Relaxed structures from a DFT study of P on Ba's site in BaTiO3 (P4mm)

They can include metastable forms and reference structures, such as a clean host or a free molecule. Learned potentials proposed many of the starting structures, and made any amorphous part.

A periodic cell (25 Ba, 78 O, 1 P and 26 Ti atoms, charge +3), relaxed in r2SCAN:
130
Lattice="11.9159 3.972 0 0 11.9159 -4.1134 3.972 0 12.3402" pbc="T T T"
P 11.179 15.122 -3.36
O 11.848 14.12 -2.307
Ti 2.139 9.923 -2.245
Ti 6.041 9.932 -2.181
Ti 9.98 9.823 -2.147
O 5.977 7.96 -2.022
O 1.938 8.06 -2.003
O 3.985 9.948 -2.043
O 7.944 9.959 -2.006
O 11.912 9.959 -2
O 2.05 11.942 -1.982
O 5.98 11.933 -2.015
O 9.942 11.941 -1.996
O 7.967 13.931 -2.019
Ti 9.734 13.709 -1.768
Ba 11.937 7.909 -0.05
O 2.054 2.043 0.044
Ba 3.958 3.988 -0.029
Ba 7.898 4.018 -0.009
Ba 3.981 7.947 -0.039
Ba 7.924 7.963 -0.038
Ba 3.974 11.916 -0.025
Ba 11.965 11.887 0.023
O 9.95 13.924 0.016
O 5.968 1.992 0.073
O 2.001 5.981 0.1
O 5.976 5.961 0.127
O 9.888 6.057 0.058
O 5.952 9.932 0.137
O 9.934 9.945 0.111
O 1.957 9.953 0.097
Ba 7.872 11.859 0.068
Ti 1.87 1.871 1.845
O 10.165 3.89 1.778
Ti 5.844 1.983 1.947
Ti 1.988 5.899 1.945
Ti 9.939 6.099 1.87
Ti 1.994 9.897 1.936
Ti 9.942 9.987 1.947
Ti 5.936 5.95 1.966
Ti 5.937 9.907 1.975
O 4.002 1.996 2.078
O 2.006 4.018 2.086
O 5.979 3.971 2.109
O 8.031 5.893 2.11
O 4.004 5.977 2.108
O 11.939 6.018 2.128
O 5.997 7.94 2.121
O 9.948 7.949 2.093
O 1.998 7.986 2.101
O 3.983 9.935 2.103
O 7.956 9.94 2.131
O 11.929 9.947 2.09
O 5.967 11.927 2.122
O 9.946 11.921 2.087
O 7.983 13.904 2.093
O 11.917 13.92 2.107
Ti 9.922 13.941 2.173
Ba 3.964 3.954 4.072
Ba 7.909 4.002 4.147
Ba 11.961 4.001 4.13
Ba 3.983 7.919 4.075
Ba 7.973 7.938 4.063
Ba 11.968 7.941 4.072
Ba 3.981 11.92 4.077
Ba 7.933 11.916 4.077
Ba 11.951 11.906 4.065
O 5.969 1.987 4.241
O 9.955 5.916 4.215
O 5.972 5.973 4.238
O 9.986 9.94 4.22
O 9.938 13.906 4.151
O 2.003 1.994 4.264
O 5.879 9.921 4.317
O 13.923 9.966 4.257
O 13.97 13.918 4.263
Ti 9.956 5.991 6.048
Ti 5.934 1.967 6.09
Ti 5.98 5.945 6.083
Ti 13.911 5.917 6.085
Ti 10.072 9.948 6.053
Ti 13.987 9.877 6.098
Ti 9.812 13.907 6.118
Ti 13.691 13.926 6.068
O 3.998 1.996 6.24
O 5.98 4 6.217
O 9.931 3.958 6.208
O 13.916 4 6.23
O 3.989 5.97 6.236
O 7.948 5.998 6.214
O 11.923 5.961 6.218
O 5.88 8.012 6.244
O 9.982 7.95 6.203
O 13.921 7.994 6.231
Ti 6.225 9.917 6.157
O 8.014 9.905 6.184
O 11.957 9.995 6.23
O 6.01 11.888 6.16
O 9.945 11.929 6.203
O 11.911 13.895 6.226
O 14.051 12.08 6.299
O 4.088 11.947 8.127
Ba 4 3.94 8.211
Ba 7.909 3.975 8.224
Ba 11.917 4.007 8.189
Ba 8.007 7.9 8.21
Ba 11.961 7.922 8.209
O 6.062 9.885 8.246
Ba 7.94 11.936 8.202
Ba 11.926 11.904 8.217
O 9.945 5.95 8.344
O 5.975 5.981 8.346
Ba 4.023 7.877 8.26
O 9.969 9.949 8.323
O 13.917 9.949 8.343
O 14.168 14.106 8.252
O 5.98 1.985 8.365
O 13.902 5.965 8.36
Ti 5.833 1.847 10.239
Ti 5.987 5.888 10.202
Ti 13.925 5.854 10.224
Ti 9.955 5.963 10.178
O 3.98 2.04 10.256
O 7.986 1.984 10.317
O 5.968 4.029 10.332
O 9.935 3.957 10.323
O 13.893 3.971 10.278
O 7.953 5.997 10.334
O 11.918 5.955 10.335
O 13.907 7.981 10.329

A periodic cell (26 Ba, 78 O and 26 Ti atoms), relaxed in r2SCAN:
130
Lattice="11.9159 3.972 0 0 11.9159 -4.1134 3.972 0 12.3402" pbc="T T T"
Ti 1.984 9.894 -2.151
Ti 5.965 9.927 -2.152
Ti 9.94 9.909 -2.152
Ti 9.92 13.886 -2.159
O 5.956 7.946 -2
O 1.985 7.963 -2
O 3.97 9.937 -1.996
O 7.935 9.939 -2.001
O 11.909 9.943 -2.003
O 1.994 11.941 -1.999
O 5.96 11.923 -1.998
O 9.93 11.933 -2
O 7.954 13.911 -1.999
O 11.92 13.913 -1.999
Ba 3.969 3.965 -0.026
Ba 7.939 3.967 -0.025
Ba 3.969 7.938 -0.023
Ba 7.942 7.947 -0.024
Ba 11.907 7.941 -0.023
Ba 3.967 11.907 -0.025
Ba 7.944 11.916 -0.026
Ba 11.907 11.914 -0.022
O 1.99 1.992 0.112
O 5.963 1.985 0.121
O 1.986 5.965 0.117
O 5.96 5.959 0.118
O 9.929 5.964 0.116
O 1.985 9.934 0.12
O 5.958 9.933 0.121
O 9.928 9.935 0.118
O 9.93 13.905 0.131
Ti 1.959 1.95 1.958
Ti 5.941 1.972 1.96
Ti 1.971 5.921 1.958
Ti 5.939 5.943 1.958
Ti 9.904 5.952 1.957
Ti 1.973 9.89 1.965
Ti 5.944 9.913 1.964
Ti 9.914 9.936 1.959
Ti 9.916 13.912 1.968
O 3.99 1.997 2.111
O 1.998 3.996 2.11
O 5.967 3.984 2.113
O 9.936 3.985 2.113
O 3.987 5.969 2.112
O 7.957 5.965 2.112
O 11.935 5.968 2.111
O 9.938 7.948 2.113
O 1.994 7.965 2.115
O 5.961 7.954 2.115
O 3.979 9.94 2.115
O 7.949 9.935 2.111
O 11.928 9.938 2.11
O 5.961 11.929 2.115
O 9.933 11.912 2.119
O 11.927 13.91 2.114
Ba 3.973 3.964 4.086
Ba 7.945 3.967 4.086
Ba 11.913 3.964 4.088
Ba 3.971 7.933 4.093
Ba 7.947 7.943 4.088
Ba 11.915 7.938 4.085
Ba 3.969 11.905 4.093
Ba 7.941 11.912 4.094
Ba 11.915 11.912 4.09
O 1.988 1.993 4.231
O 5.961 1.988 4.236
O 5.962 5.959 4.235
O 9.931 5.955 4.235
O 5.959 9.931 4.233
O 9.931 9.928 4.234
O 13.902 9.935 4.229
O 9.932 13.902 4.232
O 13.906 13.909 4.233
Ti 5.948 1.962 6.075
Ti 5.968 5.931 6.076
Ti 13.897 5.923 6.073
Ti 9.935 5.966 6.073
Ti 5.958 9.899 6.078
Ti 9.941 9.935 6.074
Ti 13.914 9.896 6.073
Ti 9.915 13.901 6.072
Ti 13.892 13.864 6.079
O 3.976 1.999 6.224
O 7.949 1.991 6.231
O 5.959 3.987 6.227
O 9.931 3.97 6.233
O 13.905 4.001 6.227
O 3.965 5.97 6.228
O 7.939 5.959 6.227
O 11.915 5.966 6.225
O 9.927 7.94 6.229
O 5.956 7.958 6.228
O 13.901 7.97 6.225
O 3.976 9.94 6.226
O 7.942 9.936 6.226
O 11.909 9.936 6.226
O 5.96 11.938 6.228
O 9.935 11.919 6.228
O 13.902 11.94 6.228
O 11.925 13.913 6.226
Ba 3.971 3.965 8.204
Ba 7.941 3.964 8.206
Ba 11.915 3.967 8.205
Ba 3.972 7.937 8.21
Ba 7.946 7.947 8.204
Ba 11.92 7.946 8.205
Ba 3.969 11.907 8.206
Ba 7.941 11.908 8.204
Ba 11.917 11.912 8.206
O 5.957 1.989 8.346
O 5.958 5.963 8.346
O 9.93 5.961 8.346
O 13.903 5.968 8.343
O 5.957 9.932 8.345
O 9.93 9.931 8.346
O 13.9 9.938 8.345
O 13.903 13.907 8.34
Ti 5.938 1.952 10.19
Ti 5.968 5.926 10.189
Ti 13.893 5.931 10.187
Ti 9.934 5.958 10.187
O 3.981 2.003 10.339
O 7.958 1.995 10.338
O 5.959 3.995 10.34
O 9.932 3.978 10.339
O 13.904 4.005 10.34
O 7.941 5.965 10.335
O 11.916 5.97 10.337
O 13.9 7.965 10.34

A periodic cell (11 Ba, 36 O, 1 P and 12 Ti atoms, charge +1), relaxed in r2SCAN:
60
Lattice="-3.972 -7.944 -4.1134 3.972 -7.944 4.1134 -7.944 3.972 4.1134" pbc="T T T"
Ti -5.857 -6.039 -2.217
O -3.936 -10.001 -1.991
O -5.945 -7.953 -1.993
O -1.948 -7.952 -1.981
O -7.912 -6.006 -2.004
O -3.941 -5.899 -1.993
Ba -3.988 -7.965 -0.057
Ba -7.902 -3.998 -0.001
Ba -4.008 -4.005 -0.002
O -2.011 -13.843 0.101
O -1.976 -9.94 0.122
O -9.873 -5.982 0.099
O -5.954 -5.998 0.138
O -1.982 -5.967 0.107
O -2.02 -2.056 0.082
O -5.952 -1.97 0.128
O -5.981 -9.936 0.196
Ti -2.004 -9.962 1.948
Ti -2.049 -5.98 1.932
Ti -9.997 -5.881 1.887
Ti -9.955 -2.086 1.896
Ti -1.965 -1.958 1.881
Ti -5.855 -10.021 2.021
Ti 1.876 -10.037 1.987
Ti -6.025 -6.024 1.967
Ti 1.87 -5.867 1.983
Ti -5.99 -2.017 1.964
O -5.732 -11.905 2.114
O -1.974 -11.893 2.114
O -3.942 -9.878 2.115
O 0.037 -9.917 2.098
O -9.824 -8.003 2.098
O -6.038 -7.981 2.147
O -1.944 -7.94 2.111
O -3.955 -6.005 2.097
O 0.041 -5.981 2.1
O -7.923 -5.95 2.123
O -5.938 -3.956 2.104
O -1.97 -3.99 2.096
O -7.933 -1.998 2.12
O -3.951 -1.949 2.09
O -9.836 0.049 2.099
O -6.036 0.064 2.135
O 2.093 -7.947 2.399
Ba -3.94 -3.973 3.953
Ba -7.939 -7.993 4.081
Ba -3.948 -7.938 4.093
Ba -0.021 -7.947 4.129
Ba -7.944 -3.98 4.073
Ba -0.004 -3.969 4.074
Ba -7.944 0.029 4.082
Ba -3.96 -0.023 4.078
O -5.897 -9.912 4.217
O -5.915 -5.917 4.281
O -2 -5.946 4.284
O -5.918 -2.037 4.276
Ti -1.844 -5.93 6.125
O -3.968 -5.384 6.392
O -3.971 -2.565 6.392
P -4.359 -3.983 7.222

A periodic cell (11 Ba, 36 O, 1 P and 12 Ti atoms, charge +3), relaxed in HSE06:
60
Lattice="-3.972 -7.944 -4.1134 3.972 -7.944 4.1134 -7.944 3.972 4.1134" pbc="T T T"
Ti -5.853 -6.138 -2.198
O -8.005 -5.975 -1.957
O -3.928 -5.946 -1.97
O -3.842 -10.008 -1.902
O -1.887 -7.981 -1.921
O -5.968 -7.923 -1.949
Ti -2.05 -9.919 -1.697
O -1.68 -1.817 -0.056
Ba 0.009 -7.941 0.017
Ba -7.965 -4.068 0.003
Ba -0.044 -4.08 0.021
O -1.938 -9.979 0.081
Ba -4.023 -7.971 0.053
O -1.959 -5.999 0.144
O -11.645 -4.067 0.093
Ba -3.978 -4.056 0.056
O -5.964 -1.998 0.078
O -2.017 -13.873 0.153
O -5.944 -5.974 0.15
Ti 1.787 -10.207 1.855
Ti -6.049 -6.1 1.945
Ti -2.059 -6.093 1.946
Ti -10.048 -2.193 1.869
O -5.887 -11.929 2.008
O -7.855 -9.904 2.047
O -9.89 -7.962 2.049
O -7.985 -5.994 2.015
Ti -6.054 -2.1 1.964
O -3.863 -1.991 2.04
O -1.96 -11.874 2.145
O 0.048 -9.951 2.123
O -3.903 -9.949 2.107
O -5.944 -7.928 2.106
O -1.95 -7.948 2.109
O 0.133 -6.055 2.12
O -3.922 -5.969 2.115
O -5.946 -3.92 2.104
O -1.92 -3.931 2.07
O -7.886 -2.009 2.084
O -9.914 -0.063 2.067
Ti -6.089 -10.127 2.158
Ti -2.092 -10.06 2.162
O -6.004 0.102 2.198
Ti -1.995 -2.073 2.267
Ba -3.997 -4.009 4.049
Ba -7.971 -8.09 4.077
Ba -3.988 -8.005 4.062
Ba 0.049 -8.023 4.114
Ba 0.002 -4.033 4.14
O -1.977 -2.02 4.106
Ba -3.953 -0.074 4.089
O -5.882 -9.953 4.161
O -5.973 -5.985 4.205
O -1.968 -6.015 4.174
O -5.922 -2.062 4.282
Ti -1.863 -6.028 5.928
Ti -5.988 -1.886 6.094
O -3.939 -5.824 6.46
O -5.62 -4.073 6.476
P -4.624 -4.799 7.479

A periodic cell (11 Ba, 36 O, 1 P and 12 Ti atoms, charge +2, net moment 1 μB), relaxed in HSE06:
60
Lattice="-3.972 -7.944 -4.1134 3.972 -7.944 4.1134 -7.944 3.972 4.1134" pbc="T T T"
Ti -5.841 -6.036 -2.217
O -1.918 -11.97 -1.984
O -3.953 -9.974 -1.984
O -5.989 -7.922 -1.985
O -1.942 -7.945 -2
O -8 -5.888 -1.987
O -3.95 -5.905 -1.991
Ba -3.978 -7.946 -0.081
Ba -0.022 -11.938 -0.016
Ba -7.958 -3.989 -0.029
Ba -3.992 -3.99 -0.031
Ba -0.027 -3.966 -0.02
O -9.883 -6.023 0.148
O -1.985 -5.977 0.13
O -5.97 -1.965 0.139
O -2.035 -2.029 0.119
O -2.038 -13.843 0.157
O -5.993 -9.962 0.234
O -1.994 -9.922 0.163
O -5.972 -5.98 0.152
Ti -1.99 -9.968 1.942
Ti -2.067 -6 1.913
Ti -10.022 -5.88 1.887
Ti -6.05 -5.934 1.929
Ti -9.951 -2.077 1.893
Ti -5.997 -2.017 1.919
Ti -1.967 -1.96 1.861
Ti 1.896 -10.029 1.978
Ti -5.867 -9.831 2.008
Ti 1.884 -5.859 1.984
O -1.951 -11.854 2.132
O -4.013 -9.99 2.129
O 0.048 -9.85 2.11
O -6.027 -7.99 2.14
O -2.003 -7.938 2.131
O -7.907 -5.955 2.131
O -3.957 -5.984 2.091
O 0.059 -6.033 2.12
O -5.959 -3.97 2.076
O -1.96 -3.981 2.088
O -7.92 -1.992 2.125
O -3.976 -1.956 2.087
O -6.027 0.047 2.124
O -9.852 0.068 2.116
Ba -3.956 -3.955 3.85
Ba -3.956 -7.926 4.078
Ba 0.023 -7.944 4.094
Ba -7.962 -3.97 4.064
Ba -0.015 -3.969 4.064
Ba -3.967 -0.017 4.061
O -5.891 -9.872 4.264
O -5.912 -5.909 4.301
O -2.02 -5.914 4.321
O -5.914 -2.026 4.306
Ti -1.878 -6.05 6.11
O -3.974 -5.591 6.427
O -5.594 -3.963 6.435
O -2.343 -3.973 6.444
O -3.963 -2.345 6.44
P -3.974 -3.972 6.877

A periodic cell (11 Ba, 36 O, 1 P and 12 Ti atoms, charge +1), relaxed in HSE06:
60
Lattice="-3.972 -7.944 -4.1134 3.972 -7.944 4.1134 -7.944 3.972 4.1134" pbc="T T T"
Ti -5.861 -6.058 -2.219
O -1.981 -11.939 -2.018
O -3.913 -9.933 -1.956
O -5.964 -7.873 -1.952
O -1.944 -7.909 -1.998
O -7.978 -5.945 -2.004
O -3.937 -5.901 -1.997
O -1.974 -3.967 -2.033
O -5.952 -9.917 -0.005
Ba -3.999 -7.949 -0.005
Ba -7.943 -4.003 -0.049
Ba -4.01 -3.995 0.029
Ba -0.038 -3.998 -0.007
O -1.751 -1.749 -0.028
O -2.008 -13.856 0.126
O -1.98 -9.914 0.143
O -9.9 -5.97 0.119
O -5.939 -5.925 0.142
O -5.961 -1.967 0.147
O -1.984 -5.959 0.156
Ti -10.024 -2.096 1.842
Ti 1.805 -10.116 1.884
Ti -2.085 -10 1.94
Ti -6.044 -6.025 1.947
Ti -2.058 -6.027 1.95
Ti -10.053 -5.87 1.885
Ti -6.062 -2.041 1.944
O -7.875 -9.867 2.041
O -1.969 -11.87 2.118
O -5.904 -11.838 2.056
Ti -6.078 -10.042 2.095
O -3.933 -9.896 2.104
O 0.032 -9.908 2.124
O -5.933 -7.883 2.107
O -1.966 -7.893 2.134
O 0.07 -5.996 2.14
O -7.911 -5.933 2.107
O -3.916 -5.916 2.126
O -5.937 -3.897 2.127
O -1.943 -3.879 2.064
O -7.941 -1.978 2.083
O -3.882 -1.941 2.057
O -6.01 0.066 2.148
Ti -2.021 -2.006 2.232
O 2.208 -7.991 2.342
P 3.299 -8.609 3.439
Ba -8.016 -7.972 4.025
Ba -3.96 -7.959 4.048
Ba -0.024 -7.953 4.124
Ba -7.99 -3.966 4.064
Ba -3.995 -3.979 4.088
Ba -0.011 -3.98 4.107
Ba -3.983 0.005 4.106
O -5.94 -9.904 4.158
O -5.957 -5.942 4.229
O -2.036 -5.935 4.316
O -5.961 -2.027 4.293
Ti -1.873 -6 6.121
Ti -6.022 -1.872 6.099
O -4.036 -5.733 6.454

A periodic cell (11 Ba, 36 O, 1 P and 12 Ti atoms, charge +2, net moment 1 μB), relaxed in HSE06:
60
Lattice="-3.972 -7.944 -4.1134 3.972 -7.944 4.1134 -7.944 3.972 4.1134" pbc="T T T"
Ti -5.838 -6.127 -2.182
O -3.933 -5.943 -1.972
O -3.9 -9.967 -1.877
O -1.882 -7.961 -1.947
O -5.983 -7.919 -1.939
O -8.009 -5.963 -1.945
Ti -2.067 -9.97 -1.72
Ba -3.959 -11.965 0.039
Ba -0.01 -7.965 0.023
Ba -7.932 -4.047 0.03
O -1.682 -1.834 -0.043
O -1.936 -9.986 0.053
Ba -4.004 -7.98 0.063
O -5.93 -5.988 0.143
O -1.962 -5.996 0.135
O -11.671 -4.054 0.095
Ba -0.018 -4.1 0.059
Ba -3.983 -4.049 0.07
O -2.026 -13.883 0.151
Ti 1.79 -10.215 1.855
Ti -6.035 -6.089 1.945
Ti -2.03 -6.094 1.943
Ti -10.027 -2.202 1.869
O -5.895 -11.918 2.012
O -7.868 -9.898 2.02
O -9.896 -7.833 1.981
O -7.941 -5.961 2.034
O -3.865 -1.992 2.02
O -1.963 -11.906 2.132
O -3.925 -9.955 2.096
O 0.049 -9.959 2.103
O -5.942 -7.937 2.11
O -1.95 -7.948 2.095
O -3.913 -5.973 2.121
O 0.091 -6.044 2.098
Ti 1.977 -5.94 2.105
O -5.934 -3.954 2.079
O -1.926 -3.927 2.076
O -7.902 -2.017 2.067
O -9.908 -0.063 2.069
Ti -6.075 -10.111 2.158
Ti -2.089 -10.068 2.234
Ti -6.042 -2.114 2.171
O -6.004 0.122 2.164
Ti -1.978 -2.064 2.277
Ba -3.985 -4.014 4.045
O -5.925 -2.042 4.031
O -5.892 -9.945 4.148
O -1.984 -9.947 4.101
Ba -7.987 -8.078 4.066
Ba -3.964 -8.025 4.076
Ba 0.024 -8.043 4.139
O -1.99 -2.017 4.117
Ba -3.964 -0.07 4.11
O -5.955 -5.992 4.21
O -1.964 -6 4.171
Ti -1.858 -6.016 5.929
O -3.922 -5.84 6.488
O -5.622 -4.125 6.466
P -4.627 -4.822 7.491

A periodic cell (11 Ba, 36 O, 1 P and 12 Ti atoms, charge +3), relaxed in DD-RSH-CAM:
60
Lattice="-3.972 -7.944 -4.1134 3.972 -7.944 4.1134 -7.944 3.972 4.1134" pbc="T T T"
Ti -5.84 -6.141 -2.197
O -8.011 -5.977 -1.963
O -3.923 -5.955 -1.977
O -3.837 -10.003 -1.887
O -1.891 -7.975 -1.921
O -5.967 -7.919 -1.95
Ti -2.05 -9.91 -1.682
O -1.67 -1.824 -0.088
Ba 0.008 -7.926 0.021
Ba -7.956 -4.072 -0.003
Ba -0.054 -4.089 0.02
O -1.936 -9.971 0.092
Ba -4.027 -7.969 0.062
O -11.648 -4.088 0.07
Ba -3.977 -4.066 0.062
O -5.959 -2 0.076
O -2.012 -13.878 0.162
O -5.95 -5.974 0.171
O -1.958 -5.995 0.173
Ti 1.778 -10.217 1.851
Ti -10.051 -2.195 1.852
Ti -6.059 -2.096 1.945
O -7.854 -9.905 2.046
Ti -6.054 -6.1 1.96
Ti -2.06 -6.097 1.966
O -7.981 -5.987 2.028
O -3.854 -1.988 2.043
O -1.962 -11.872 2.145
Ti -6.095 -10.133 2.15
O -3.9 -9.954 2.115
O 0.047 -9.957 2.122
O -9.893 -7.955 2.063
O -5.949 -7.92 2.111
O -1.951 -7.946 2.119
O 0.147 -6.051 2.131
O -3.918 -5.971 2.123
O -5.946 -3.905 2.104
O -1.919 -3.915 2.078
O -7.883 -2.008 2.075
O -9.924 -0.07 2.054
Ti -2.09 -10.062 2.156
O -6.006 0.109 2.18
Ti -1.993 -2.07 2.277
Ba -4.007 -4.006 4.042
Ba -7.979 -8.091 4.07
Ba -3.991 -8.009 4.059
Ba 0.058 -8.024 4.112
Ba 0.002 -4.032 4.142
O -1.982 -2.017 4.112
Ba -3.953 -0.078 4.088
O -5.889 -9.965 4.155
O -5.98 -5.988 4.212
O -1.967 -6.011 4.166
O -5.922 -2.05 4.296
Ti -1.861 -6.026 5.913
O -1.919 -3.985 6.112
Ti -5.982 -1.877 6.101
O -3.94 -5.824 6.44
O -5.61 -4.086 6.468
P -4.621 -4.813 7.455

A periodic cell (11 Ba, 36 O, 1 P and 12 Ti atoms, charge +2, net moment 1 μB), relaxed in DD-RSH-CAM:
60
Lattice="-3.972 -7.944 -4.1134 3.972 -7.944 4.1134 -7.944 3.972 4.1134" pbc="T T T"
Ti -5.839 -6.039 -2.224
O -1.923 -11.976 -1.983
O -3.951 -9.971 -1.991
O -5.986 -7.922 -1.991
O -1.945 -7.948 -2.004
O -8.008 -5.895 -1.982
O -3.951 -5.912 -1.996
Ba -3.981 -7.95 -0.078
Ba -0.028 -11.934 -0.016
Ba -7.953 -3.992 -0.026
Ba -3.995 -3.992 -0.032
Ba -0.032 -3.971 -0.021
O -9.883 -6.027 0.147
O -1.988 -5.983 0.136
O -5.971 -1.962 0.147
O -2.036 -2.028 0.112
O -2.037 -13.842 0.158
O -1.997 -9.921 0.177
O -5.972 -5.984 0.161
O -5.988 -9.959 0.258
Ti -1.968 -1.962 1.845
Ti -1.99 -9.968 1.946
Ti -2.067 -6.004 1.91
Ti -10.026 -5.883 1.878
Ti -6.051 -5.934 1.928
Ti -9.951 -2.08 1.887
Ti -6 -2.015 1.916
Ti 1.897 -10.026 1.979
Ti -5.865 -9.829 2.017
Ti 1.884 -5.861 1.983
O -1.952 -11.849 2.131
O -4.012 -9.984 2.137
O 0.05 -9.854 2.111
O -6.024 -7.991 2.146
O -2.001 -7.933 2.132
O -7.902 -5.953 2.125
O -3.95 -5.978 2.091
O 0.065 -6.029 2.118
O -5.957 -3.968 2.074
O -1.962 -3.979 2.083
O -7.918 -1.996 2.121
O -3.972 -1.957 2.085
O -6.025 0.049 2.124
O -9.86 0.076 2.115
Ba -3.95 -3.952 3.848
Ba -3.956 -7.918 4.081
Ba 0.02 -7.942 4.095
Ba -7.959 -3.973 4.062
Ba -0.02 -3.969 4.062
Ba -3.965 -0.024 4.059
O -5.89 -9.871 4.265
O -5.916 -5.91 4.312
O -2.018 -5.916 4.338
O -5.916 -2.023 4.318
Ti -1.879 -6.05 6.114
O -3.975 -5.58 6.42
O -5.582 -3.96 6.427
O -2.351 -3.973 6.44
O -3.962 -2.354 6.434
P -3.973 -3.971 6.86

A periodic cell (11 Ba, 36 O, 1 P and 12 Ti atoms, charge +1), relaxed in DD-RSH-CAM:
60
Lattice="-3.972 -7.944 -4.1134 3.972 -7.944 4.1134 -7.944 3.972 4.1134" pbc="T T T"
Ti -5.854 -6.059 -2.22
O -1.985 -11.94 -2.019
O -3.905 -9.932 -1.963
O -5.963 -7.866 -1.953
O -1.947 -7.906 -2.012
O -7.979 -5.949 -2.003
O -3.934 -5.906 -2.01
O -1.984 -3.976 -2.047
Ba -0.052 -7.933 -0.052
Ba -7.934 -4.006 -0.055
O -5.95 -9.916 -0.005
Ba -3.996 -7.947 -0.003
Ba -4.01 -3.997 0.037
Ba -0.042 -3.999 -0.008
O -1.754 -1.752 -0.049
O -2.008 -13.855 0.133
O -9.9 -5.97 0.118
O -1.979 -9.912 0.153
O -1.983 -5.956 0.174
O -5.933 -5.922 0.16
O -5.957 -1.965 0.16
Ti -10.029 -2.096 1.821
Ti 1.796 -10.127 1.88
Ti -2.082 -10.001 1.94
Ti -10.053 -5.861 1.877
Ti -6.069 -2.037 1.946
O -7.871 -9.869 2.037
Ti -6.042 -6.025 1.956
Ti -2.052 -6.029 1.955
Ti 1.924 -5.839 1.993
O -1.97 -11.866 2.114
O -5.907 -11.836 2.053
Ti -6.077 -10.045 2.092
O -3.928 -9.898 2.106
O 0.03 -9.915 2.119
O -5.935 -7.875 2.107
O -1.963 -7.888 2.139
O 0.076 -5.992 2.146
O -7.905 -5.931 2.103
O -3.906 -5.914 2.135
O -5.938 -3.885 2.132
O -1.94 -3.869 2.074
O -7.943 -1.975 2.077
O -3.869 -1.939 2.064
Ti -2.018 -2.004 2.239
O -6.007 0.067 2.15
O 2.206 -8.005 2.339
P 3.286 -8.622 3.423
Ba -8.023 -7.969 4.014
Ba -3.956 -7.956 4.044
O -5.942 -9.905 4.148
Ba -0.021 -7.955 4.127
Ba -3.998 -3.982 4.088
Ba -0.013 -3.98 4.111
Ba -3.984 0.001 4.107
O -5.965 -5.945 4.234
O -2.035 -5.938 4.328
O -5.968 -2.028 4.308
Ti -1.869 -6.001 6.124
O -4.051 -5.736 6.449

A periodic cell (11 Ba, 36 O, 1 P and 12 Ti atoms, charge +2, net moment 1 μB), relaxed in DD-RSH-CAM:
60
Lattice="-3.972 -7.944 -4.1134 3.972 -7.944 4.1134 -7.944 3.972 4.1134" pbc="T T T"
Ti -5.826 -6.127 -2.183
O -1.887 -7.956 -1.954
O -3.928 -5.95 -1.98
O -3.899 -9.959 -1.864
O -5.982 -7.909 -1.939
O -8.015 -5.962 -1.947
Ti -2.071 -9.96 -1.705
O -1.672 -1.838 -0.073
Ba -3.957 -11.965 0.044
Ba -0.016 -7.96 0.02
Ba -7.924 -4.049 0.027
O -1.935 -9.98 0.06
Ba -4.006 -7.975 0.073
O -11.679 -4.067 0.072
Ba -3.978 -4.059 0.083
Ba -0.028 -4.111 0.059
O -2.023 -13.881 0.16
O -5.935 -5.987 0.157
O -1.961 -5.997 0.165
Ti 1.782 -10.221 1.851
Ti -10.032 -2.201 1.851
O -5.901 -11.916 2.001
O -7.871 -9.899 2.019
O -9.902 -7.815 1.989
Ti -6.035 -6.092 1.955
Ti -2.019 -6.102 1.964
O -7.931 -5.957 2.045
O -3.849 -1.989 2.027
O -1.962 -11.904 2.136
Ti -6.079 -10.116 2.149
O -3.923 -9.96 2.105
O 0.049 -9.965 2.1
O -5.946 -7.932 2.115
O -1.95 -7.95 2.103
O -3.907 -5.974 2.132
O 0.093 -6.046 2.105
Ti 1.984 -5.939 2.112
O -5.934 -3.946 2.08
O -1.92 -3.909 2.087
O -7.902 -2.019 2.058
O -9.918 -0.066 2.055
Ti -2.087 -10.072 2.237
Ti -6.05 -2.117 2.163
O -6.008 0.132 2.153
Ti -1.971 -2.061 2.289
Ba -3.99 -4.015 4.035
O -5.931 -2.035 4.014
O -5.899 -9.954 4.143
O -1.98 -9.952 4.096
Ba -7.992 -8.076 4.058
Ba -3.965 -8.029 4.072
Ba 0.029 -8.049 4.148
O -1.992 -2.014 4.127
Ba -3.966 -0.073 4.108
O -5.961 -5.995 4.216
O -1.961 -5.999 4.169
Ti -1.856 -6.014 5.92
O -3.921 -5.836 6.47
O -5.616 -4.134 6.46
P -4.626 -4.833 7.468

A periodic cell (11 Ba, 36 O, 1 P and 12 Ti atoms, charge +2, atomic moments summing to 0.9 μB), relaxed in r2SCAN:
60
Lattice="-3.972 -7.944 -4.1134 3.972 -7.944 4.1134 -7.944 3.972 4.1134" pbc="T T T"
Ti -5.845 -6.102 -2.181
O -5.979 -7.945 -1.96
O -7.987 -5.978 -1.968
O -3.937 -5.947 -1.97
O -1.959 -4.031 -2.027
O -3.903 -9.991 -1.924
O -1.888 -7.986 -1.933
Ti -2.042 -9.965 -1.736
Ba -3.952 -11.958 0.036
Ba -0.034 -12.048 -0.029
Ba 0.007 -7.977 0.028
Ba -7.944 -4.037 0.032
O -5.963 -2.011 -0.001
O -1.693 -1.817 -0.048
O -2.02 -13.891 0.095
O -1.949 -9.986 0.073
Ba -4.002 -7.986 0.053
O -5.934 -5.995 0.107
O -1.961 -6.001 0.082
Ba -0.014 -4.083 0.059
O -11.663 -4.048 0.107
Ba -3.986 -4.033 0.064
Ti -6.019 -6.073 1.944
Ti -2.027 -6.065 1.938
Ti -10 -2.19 1.936
O -5.897 -11.943 2.031
O -7.889 -9.906 2.026
O -9.903 -7.897 2.021
O -7.964 -5.983 2.02
O -3.906 -1.999 2.028
O -1.966 -11.926 2.12
O -3.953 -9.956 2.093
O 0.038 -9.955 2.11
O -5.941 -7.954 2.106
O -1.953 -7.954 2.091
O -3.928 -5.98 2.103
O 0.094 -6.049 2.084
Ti 1.996 -5.913 2.116
O -5.946 -3.981 2.089
O -1.941 -3.953 2.056
O -7.914 -2.016 2.082
Ti -6.053 -10.086 2.199
Ti -2.085 -10.049 2.209
Ti -6.009 -2.098 2.172
O -6.009 0.109 2.177
Ti -1.963 -2.036 2.256
Ba -3.956 -8.021 4.093
Ba 0.015 -8.027 4.143
O -1.97 -5.999 4.149
Ba -3.97 -4.008 4.066
O -5.926 -2.049 4.085
O -1.989 -2.028 4.112
Ba -3.953 -0.063 4.118
O -5.895 -9.942 4.153
O -5.947 -5.994 4.191
Ti -1.863 -5.997 5.933
Ti -6.142 -6.226 5.974
O -3.932 -5.832 6.487
O -5.624 -4.102 6.467
P -4.627 -4.802 7.494
